MgTl2Se4 (P-42m)

This crystal was built from MgIn2Se4 (P-42m) by replacing In by Tl.

How was it computed?
Our DFT code relaxed the cell in r2SCAN, with our DFT code's soft PAW datasets, plane waves to 500 eV, Gaussian smearing of 0.02 eV. That geometry also served for the hybrid HSE06 (our DFT code).

Computing times, on virtual CPUs of a shared AMD EPYC server
Method | k-points | One run
r2SCAN (our DFT code) | 5×5×5 | 50 s on 1 CPU
MS2 (GPAW) | 5×5×5 | not given
r2SCAN-L (VASP) | 5×5×5 | not given
HSE06 (our DFT code) | 3×3×3 | 64 s on 1 CPU
HISS (our DFT code) | 3×3×3 | 65 s on 1 CPU
One run is the wall time to compute the 7-atom cell from scratch, at fixed geometry with those k-points, plus any analysis of its bands, orbitals and charges, which differs between methods.

Spin-orbit coupling is left out of the properties listed below, though the crystal holds Tl. For the thermal conductivity, force constants were fitted to randomly displaced supercells, with k-meshes of their own, for the phonons' Boltzmann equation with three-phonon, four-phonon and isotope scattering. The crystal is perfect, ordered and at its 0 K volume, and conduction and scattering by electrons are left out. With r2SCAN or PBEsol, half of about 90 measured crystals came within a fifth and nine in ten within a factor of 2, not counting the softest and most anharmonic, for which no value is given. A learned potential lacks long-range dipole forces, and is typically 10 to 25% from DFT.

Where are the atoms?
The crystal is tetragonal (P-42m). Its primitive cell in POSCAR format:
MgTl2Se4
1.0
5.949 0 0
0 5.949 0
0 0 5.8887
Mg Se Tl
1 4 2
Direct
0 0 0
0.2671 0.2671 0.2188
0.2671 0.7329 0.7812
0.7329 0.7329 0.2188
0.7329 0.2671 0.7812
0.5 0 0.5
0 0.5 0.5

What is known of its stability?
At 0 K, r2SCAN finds no imaginary vibration at the zone centre.

What does the calculation predict?
Property | Method and value
Band gap (eV) | r2SCAN gives 0.61, HSE06 gives 1.03
Formation energy (eV/atom) | r2SCAN gives −0.581
Volume per atom (Å³) | r2SCAN gives 29.77
Mean lattice thermal conductivity at 300 K (W/(m K)) | r2SCAN gives 3.01

In r2SCAN the gap is direct; the valence edge is mainly Se p; the conduction edge is mainly Se p and Tl s. LDA in the program GPAW disagrees on the band gap, giving 0.19 eV. PBEsol in our DFT code disagrees on the band gap, giving 0.23 eV. Local-orbital optB88-vdW in the program CP2K has no result, as it failed a test of convergence.